Relaxed structures: YB2

A uniaxial stress strained YB2 along [11-20]. Positive strain is tensile. The atoms and the rest of the lattice relaxed, so that the only stress is the imposed one.

YB2 (P6/mmm), -1% uniaxial strain along [11-20], relaxed in PBEsol (VASP):
{"group": "Cmmm", "cell": {"a": 3.241, "b": 5.675, "c": 3.83}, "sites": [["B", "4j", 0, 0.3329, 0.5], ["Y", "2a", 0, 0, 0]]}

YB2 (P6/mmm), -2% uniaxial strain along [11-20], relaxed in PBEsol (VASP):
{"group": "Cmmm", "cell": {"a": 3.208, "b": 5.679, "c": 3.839}, "sites": [["B", "4j", 0, 0.3325, 0.5], ["Y", "2a", 0, 0, 0]]}

YB2 (P6/mmm), -3% uniaxial strain along [11-20], relaxed in PBEsol (VASP):
{"group": "Cmmm", "cell": {"a": 3.176, "b": 5.683, "c": 3.848}, "sites": [["B", "4j", 0, 0.3322, 0.5], ["Y", "2a", 0, 0, 0]]}

YB2 (P6/mmm), -3% uniaxial strain along [11-20], relaxed in LDA (GPAW):
{"group": "Cmmm", "cell": {"a": 3.146, "b": 5.631, "c": 3.823}, "sites": [["B", "4j", 0, 0.3321, 0.5], ["Y", "2a", 0, 0, 0]]}

YB2 (P6/mmm), -3% uniaxial strain along [11-20], relaxed in r2SCAN (VASP):
{"group": "Cmmm", "cell": {"a": 3.201, "b": 5.733, "c": 3.886}, "sites": [["B", "4j", 0, 0.3314, 0.5], ["Y", "2a", 0, 0, 0]]}

YB2 (P6/mmm), -3% uniaxial strain along [11-20], other dimensions held, relaxed in PBEsol (VASP):
{"group": "Cmmm", "cell": {"a": 3.176, "b": 5.671, "c": 3.821}, "sites": [["B", "4j", 0, 0.3322, 0.5], ["Y", "2a", 0, 0, 0]]}
